Relaxed structures from a DFT study of Ge on Hf's site in HfZrO4 (Cmmm)

They can include metastable forms and reference structures, such as a clean host or a free molecule. Learned potentials proposed many of the starting structures, and made any amorphous part.

A periodic cell (GeHf11O48Zr12, charge -2), relaxed in DD-RSH-CAM:
72
Lattice="6.855 -6.8707 0 -6.855 -6.8707 0 0 0 -9.7154" pbc="T T T"
Zr 0.01 -10.333 -8.09
O -3.415 -8.987 -8.093
O 3.438 -8.986 -8.094
O 0.013 -8.196 -8.091
Zr -3.421 -6.871 -8.115
Zr 3.444 -6.871 -8.109
O 0.013 -5.552 -8.093
O -3.412 -4.755 -8.094
O 3.435 -4.756 -8.095
Zr 0.01 -3.412 -8.09
O 0.001 -12.333 -7.933
O 0.001 -1.423 -7.905
Hf -3.418 -10.307 -6.475
O -1.331 -10.259 -6.462
O 1.353 -10.264 -6.465
Hf -6.843 -6.872 -6.492
O -4.725 -6.869 -6.476
O -2.076 -6.872 -6.459
Hf 0.01 -6.872 -6.479
O 2.1 -6.872 -6.464
O 4.746 -6.869 -6.473
O -1.333 -3.492 -6.459
O 1.354 -3.488 -6.462
Hf -3.415 -3.437 -6.475
O 0.01 -12.39 -4.858
Zr 0.012 -10.318 -4.858
O -3.443 -8.981 -4.858
O 3.462 -8.981 -4.858
O 0.015 -8.197 -4.858
Zr -3.41 -6.871 -4.858
Zr 3.431 -6.871 -4.859
O 0.015 -5.55 -4.858
O -3.444 -4.762 -4.858
O 3.463 -4.762 -4.858
Zr 0.012 -3.425 -4.858
O 0.011 -1.352 -4.858
O -1.331 -10.26 -3.253
O 1.352 -10.265 -3.25
O -2.075 -6.872 -3.258
O 2.1 -6.872 -3.252
O -1.332 -3.491 -3.256
O 1.354 -3.487 -3.253
Hf -3.417 -10.307 -3.241
Hf -6.843 -6.871 -3.226
O -4.725 -6.869 -3.24
Hf 0.01 -6.871 -3.237
O 4.746 -6.869 -3.243
Hf -3.415 -3.437 -3.241
O -0.001 -12.336 -1.78
O -0.001 -1.42 -1.807
Zr 0.01 -10.333 -1.626
O -3.414 -8.987 -1.623
O 3.438 -8.986 -1.622
O 0.012 -8.196 -1.624
Zr -3.419 -6.871 -1.602
Zr 3.444 -6.871 -1.608
O 0.012 -5.552 -1.623
O -3.411 -4.755 -1.622
O 3.435 -4.756 -1.622
Zr 0.01 -3.411 -1.626
Hf -3.418 -10.306 -0.001
O -1.325 -10.31 0
O 1.344 -10.312 -0.001
O -4.612 -6.863 -0.001
O -2.05 -6.875 0
Hf 0.014 -6.874 0
O 2.082 -6.875 -0.001
O 4.653 -6.863 -0.001
Ge 6.837 -6.859 -0.005
Hf -3.417 -3.436 0
O -1.324 -3.432 0
O 1.344 -3.43 -0.001

A periodic cell (GeHf11O48Zr12, charge +1, net moment 1 μB), relaxed in DD-RSH-CAM:
72
Lattice="6.855 -6.8707 0 -6.855 -6.8707 0 0 0 -9.7154" pbc="T T T"
O 2.146 -6.857 -9.714
Hf 0.001 -6.809 -9.691
O -1.328 -3.462 -9.711
O 1.33 -3.462 -9.711
Ge 0.001 -0.115 -9.636
O 0.001 -12.508 -8.242
O 0.001 -1.299 -8.214
Zr 0.001 -10.368 -8.132
O -3.444 -8.976 -8.103
O 3.445 -8.975 -8.103
O 0.001 -8.215 -8.124
Zr -3.485 -6.868 -8.103
Zr 3.486 -6.868 -8.103
O 0.001 -5.546 -8.076
O -3.451 -4.764 -8.097
O 3.452 -4.765 -8.097
Zr 0.001 -3.428 -8.103
Hf 0.001 -13.713 -6.527
O -1.314 -10.355 -6.491
O 1.315 -10.354 -6.491
Hf -3.423 -10.302 -6.482
Hf 3.425 -10.302 -6.481
O -4.774 -6.871 -6.47
O -2.118 -6.882 -6.499
Hf 0.001 -6.93 -6.495
O 2.119 -6.882 -6.498
O 4.776 -6.871 -6.471
O -1.326 -3.415 -6.483
O 1.328 -3.416 -6.483
Zr 0 -10.342 -4.855
O -3.407 -8.976 -4.856
O 3.409 -8.976 -4.856
Zr -3.406 -6.867 -4.86
Zr 3.408 -6.866 -4.861
O 0.001 -5.552 -4.88
O -3.411 -4.761 -4.858
O 3.413 -4.761 -4.858
Zr 0.001 -3.472 -4.869
O 0.001 -1.341 -4.894
O 0.001 -12.464 -4.844
O 0 -8.213 -4.842
Hf 0.001 -6.82 -3.252
Hf 0 -0.142 -3.297
O -1.317 -10.334 -3.213
O 1.319 -10.333 -3.214
O -4.794 -6.863 -3.232
O -2.113 -6.862 -3.221
O 2.115 -6.862 -3.221
O 4.795 -6.864 -3.233
Hf -3.425 -3.437 -3.235
O -1.319 -3.386 -3.233
O 1.321 -3.385 -3.234
Hf 3.427 -3.438 -3.235
Zr 0.001 -10.125 -1.611
O -3.433 -8.975 -1.618
O 3.435 -8.975 -1.618
O 0.001 -8.139 -1.616
Zr -3.478 -6.872 -1.611
Zr 3.481 -6.872 -1.61
O 0.001 -5.517 -1.619
O -3.437 -4.767 -1.622
O 3.438 -4.766 -1.621
Zr 0.001 -3.4 -1.597
O 0.001 -1.254 -1.461
O 0.001 -12.467 -1.405
O -1.326 -10.288 -0.025
O 1.328 -10.289 -0.025
O -4.932 -6.863 -0.021
O -2.144 -6.857 0.001
O 4.933 -6.862 -0.019
Hf -3.424 -3.441 -0.003
Hf 3.425 -3.441 -0.002

A periodic cell (GeHf11O48Zr12, charge +2), relaxed in HSE06:
72
Lattice="6.855 -6.8707 0 -6.855 -6.8707 0 0 0 -9.7154" pbc="T T T"
O -1.332 -10.33 -9.683
O -2.178 -6.866 -9.708
O -5.64 -6.223 -9.066
O -0.157 -1.298 -8.269
O 0.385 -12.434 -8.083
Zr 0.039 -10.206 -8.107
O 3.431 -8.962 -8.114
O -3.478 -8.933 -8.139
O 0.007 -8.175 -8.103
Zr 3.411 -6.862 -8.091
O -0.019 -5.548 -8.11
O -3.429 -4.762 -8.089
O 3.417 -4.76 -8.102
Zr -0.02 -3.439 -8.128
Zr -3.351 -6.835 -8.006
O -1.321 -10.372 -6.529
Hf -3.436 -10.291 -6.495
O 1.339 -10.264 -6.468
Hf 3.427 -10.277 -6.475
O -4.758 -6.957 -6.474
O -2.095 -6.856 -6.483
O 2.122 -6.87 -6.483
Hf 0.047 -6.842 -6.47
O 4.799 -6.842 -6.512
O -1.329 -3.406 -6.48
O 1.319 -3.38 -6.505
Hf 0.004 -0.155 -6.476
O 0.032 -12.474 -4.901
Zr -0.007 -10.344 -4.872
O -3.397 -8.966 -4.867
O 0.011 -8.225 -4.89
Zr -3.498 -6.866 -4.881
Zr 3.496 -6.857 -4.871
O 0.039 -5.564 -4.852
O -3.431 -4.768 -4.871
O 3.41 -4.754 -4.873
Zr -0.005 -3.473 -4.857
O 3.433 -8.964 -4.848
O 0.023 -1.351 -4.83
Hf -3.432 -10.297 -3.251
Hf 0.094 -6.959 -3.26
O -2.03 -6.875 -3.328
O 1.314 -10.367 -3.23
O -1.337 -10.344 -3.244
Hf 3.415 -10.304 -3.242
O -4.717 -6.867 -3.201
O 2.143 -6.88 -3.25
O 4.801 -6.887 -3.244
Hf -6.816 -6.832 -3.236
O -1.336 -3.44 -3.235
O 1.331 -3.426 -3.236
Zr -3.186 -6.866 -1.783
Zr 3.448 -6.861 -1.653
Zr -0.026 -10.407 -1.6
O 3.446 -8.973 -1.623
O -3.455 -8.93 -1.604
O -0.047 -8.228 -1.617
O -0.023 -5.585 -1.649
O -3.46 -4.806 -1.61
O 3.436 -4.76 -1.634
Zr 0.004 -3.501 -1.627
O -0.094 -12.525 -1.539
O 0.072 -1.327 -1.504
Ge 6.605 -7.096 -0.14
O 1.329 -10.271 -0.021
Hf 3.422 -10.305 -0.009
Hf 0.024 -6.873 -0.023
O 2.112 -6.865 -0.023
O 4.843 -6.834 0
O -1.344 -3.479 -0.032
O 1.327 -3.477 -0.007
Hf 3.423 -3.438 -0.005

A periodic cell (GeHf11O48Zr12, charge +1, net moment 1 μB), relaxed in HSE06:
72
Lattice="6.855 -6.8707 0 -6.855 -6.8707 0 0 0 -9.7154" pbc="T T T"
O 0.023 -12.48 -8.268
O 0.023 -1.259 -8.268
Zr 0.01 -10.341 -8.115
O -3.428 -8.978 -8.094
O 3.456 -8.954 -8.118
O 0.001 -8.204 -8.098
Zr -3.458 -6.87 -8.097
O 0.001 -5.535 -8.098
O -3.428 -4.762 -8.094
O 3.455 -4.786 -8.118
Zr 0.01 -3.399 -8.116
Zr 3.32 -6.87 -8.04
O -1.321 -10.357 -6.492
Hf -3.415 -10.311 -6.479
O 1.342 -10.339 -6.49
O -4.789 -6.87 -6.485
O -2.125 -6.87 -6.485
Hf -0.047 -6.87 -6.482
O 2.082 -6.87 -6.461
O 4.749 -6.87 -6.503
Hf 6.835 -6.87 -6.521
Hf -3.415 -3.428 -6.479
O -1.32 -3.383 -6.492
O 1.342 -3.401 -6.49
O -0.013 -12.434 -4.862
Zr 0.012 -10.318 -4.862
O -3.401 -8.979 -4.862
O 3.418 -8.966 -4.862
O -0.025 -8.207 -4.862
Zr -3.458 -6.87 -4.861
Zr 3.476 -6.87 -4.862
O -0.025 -5.533 -4.862
O -3.401 -4.76 -4.862
O 3.418 -4.773 -4.862
Zr 0.012 -3.421 -4.861
O -0.013 -1.306 -4.862
O 2.083 -6.87 -3.263
O -1.32 -10.356 -3.232
Hf -3.414 -10.31 -3.245
O 1.342 -10.339 -3.233
O -4.789 -6.87 -3.238
O -2.124 -6.87 -3.238
Hf -0.047 -6.87 -3.241
O 4.749 -6.87 -3.221
Hf 6.836 -6.87 -3.203
Hf -3.415 -3.429 -3.245
O -1.321 -3.384 -3.231
O 1.342 -3.401 -3.233
Zr 3.32 -6.87 -1.684
Zr 0.009 -10.341 -1.609
O -3.428 -8.978 -1.629
O 3.456 -8.954 -1.605
O 0.001 -8.204 -1.625
Zr -3.458 -6.87 -1.627
O 0.001 -5.535 -1.625
O -3.428 -4.762 -1.629
O 3.456 -4.786 -1.605
Zr 0.009 -3.399 -1.608
O 0.023 -12.48 -1.456
O 0.023 -1.259 -1.455
Hf -3.416 -10.296 -0.004
O -1.324 -10.284 -0.004
O 1.347 -10.283 -0.004
Ge -6.69 -6.87 -0.004
O -4.835 -6.87 -0.004
O -2.131 -6.87 -0.004
Hf -0.031 -6.87 -0.004
O 2.108 -6.87 -0.004
O 4.935 -6.87 -0.004
O -1.325 -3.456 -0.004
O 1.348 -3.457 -0.004
Hf -3.416 -3.444 -0.004

A periodic cell (GeHf11O48Zr12, charge +1, net moment 1 μB), relaxed in HSE06:
72
Lattice="6.855 -6.8707 0 -6.855 -6.8707 0 0 0 -9.7154" pbc="T T T"
O -1.349 -10.284 -9.711
O 1.328 -10.283 -9.711
Hf 3.418 -10.291 -9.711
O -4.931 -6.87 -9.711
O -2.112 -6.87 -9.711
Hf 0.033 -6.87 -9.711
O 2.131 -6.87 -9.712
O 4.832 -6.87 -9.711
Ge 6.689 -6.87 -9.711
O -1.349 -3.456 -9.711
O 1.328 -3.457 -9.711
Hf 3.418 -3.449 -9.711
O -0.017 -12.48 -8.26
O -0.017 -1.259 -8.26
Zr -0.01 -10.339 -8.11
O -3.458 -8.952 -8.112
O 3.427 -8.977 -8.086
O -0.002 -8.204 -8.091
Zr 3.457 -6.87 -8.086
O -0.002 -5.535 -8.091
O -3.458 -4.787 -8.112
O 3.427 -4.763 -8.086
Zr -0.01 -3.401 -8.11
Zr -3.32 -6.87 -8.025
O 1.319 -10.357 -6.485
O -1.342 -10.338 -6.483
Hf 3.413 -10.307 -6.473
Hf -6.839 -6.87 -6.512
O -4.751 -6.87 -6.492
O -2.079 -6.87 -6.451
Hf 0.048 -6.87 -6.475
O 2.125 -6.87 -6.477
O 4.789 -6.87 -6.475
O -1.342 -3.402 -6.483
O 1.319 -3.382 -6.486
Hf 3.413 -3.432 -6.473
O 0.015 -12.433 -4.854
Zr -0.012 -10.315 -4.854
O -3.417 -8.969 -4.854
O 3.401 -8.981 -4.854
O 0.024 -8.206 -4.854
Zr -3.471 -6.87 -4.854
Zr 3.458 -6.87 -4.854
O 0.024 -5.533 -4.854
O -3.417 -4.771 -4.854
O 3.4 -4.759 -4.854
Zr -0.012 -3.424 -4.854
O 0.014 -1.307 -4.854
O -2.079 -6.87 -3.256
O 1.319 -10.358 -3.222
O -1.342 -10.338 -3.224
Hf 3.413 -10.308 -3.234
Hf -6.838 -6.87 -3.196
O -4.751 -6.87 -3.216
Hf 0.048 -6.87 -3.233
O 2.125 -6.87 -3.23
O 4.789 -6.87 -3.232
O -1.342 -3.402 -3.224
O 1.319 -3.382 -3.222
Hf 3.413 -3.432 -3.234
Zr -3.319 -6.87 -1.682
Zr -0.01 -10.339 -1.597
O -3.458 -8.952 -1.595
O 3.427 -8.977 -1.621
O -0.002 -8.204 -1.616
Zr 3.457 -6.87 -1.622
O -0.002 -5.535 -1.616
O -3.458 -4.787 -1.595
O 3.427 -4.763 -1.621
Zr -0.01 -3.401 -1.597
O -0.017 -12.481 -1.447
O -0.017 -1.259 -1.447

A periodic cell (GeHf11O48Zr12, charge +2), relaxed in DD-RSH-CAM:
72
Lattice="6.855 -6.8707 0 -6.855 -6.8707 0 0 0 -9.7154" pbc="T T T"
O -1.324 -10.313 -9.688
O -2.196 -6.865 -9.713
O -5.679 -6.234 -9.041
O -0.168 -1.298 -8.273
O 0.33 -12.435 -8.081
Zr 0.043 -10.193 -8.106
O 3.431 -8.967 -8.115
O -3.479 -8.934 -8.135
O 0.013 -8.171 -8.105
Zr 3.417 -6.866 -8.089
O -0.016 -5.551 -8.113
O -3.43 -4.762 -8.092
O 3.428 -4.759 -8.106
Zr -0.022 -3.436 -8.129
Zr -3.353 -6.83 -8.003
O -1.313 -10.36 -6.526
Hf -3.434 -10.295 -6.498
O 1.337 -10.273 -6.471
Hf 3.431 -10.278 -6.477
O -4.756 -6.94 -6.47
O -2.104 -6.856 -6.489
O 2.127 -6.867 -6.489
O 4.795 -6.85 -6.506
Hf 0.05 -6.84 -6.47
O -1.323 -3.412 -6.481
O 1.317 -3.386 -6.507
Hf 0 -0.147 -6.477
O 0.027 -12.476 -4.893
Zr -0.002 -10.345 -4.871
O -3.404 -8.971 -4.868
O 3.433 -8.968 -4.851
O 0.021 -8.22 -4.888
Zr -3.495 -6.869 -4.881
Zr 3.491 -6.86 -4.872
O 0.043 -5.566 -4.857
O -3.431 -4.767 -4.871
O 3.418 -4.754 -4.874
Zr 0 -3.467 -4.859
O 0.025 -1.348 -4.832
Hf -3.43 -10.302 -3.251
Hf 0.098 -6.953 -3.261
O -2.028 -6.878 -3.329
O 1.312 -10.369 -3.228
O -1.33 -10.346 -3.244
Hf 3.418 -10.305 -3.243
O -4.713 -6.868 -3.204
O 2.15 -6.88 -3.248
O 4.796 -6.885 -3.247
Hf -6.821 -6.838 -3.229
O -1.327 -3.44 -3.237
O 1.328 -3.43 -3.235
Zr -3.179 -6.868 -1.794
Zr 3.453 -6.861 -1.654
Zr -0.027 -10.406 -1.599
O 3.446 -8.976 -1.624
O -3.443 -8.933 -1.612
O -0.04 -8.221 -1.619
O -0.019 -5.586 -1.645
O -3.448 -4.805 -1.616
O 3.439 -4.759 -1.631
Zr 0.004 -3.499 -1.625
O -0.098 -12.536 -1.528
O 0.054 -1.325 -1.493
Ge 6.595 -7.092 -0.136
O 1.326 -10.28 -0.02
Hf 3.425 -10.306 -0.013
Hf 0.033 -6.87 -0.025
O 2.122 -6.864 -0.021
O 4.839 -6.845 -0.003
O -1.338 -3.485 -0.031
O 1.325 -3.469 -0.008
Hf 3.427 -3.434 -0.006
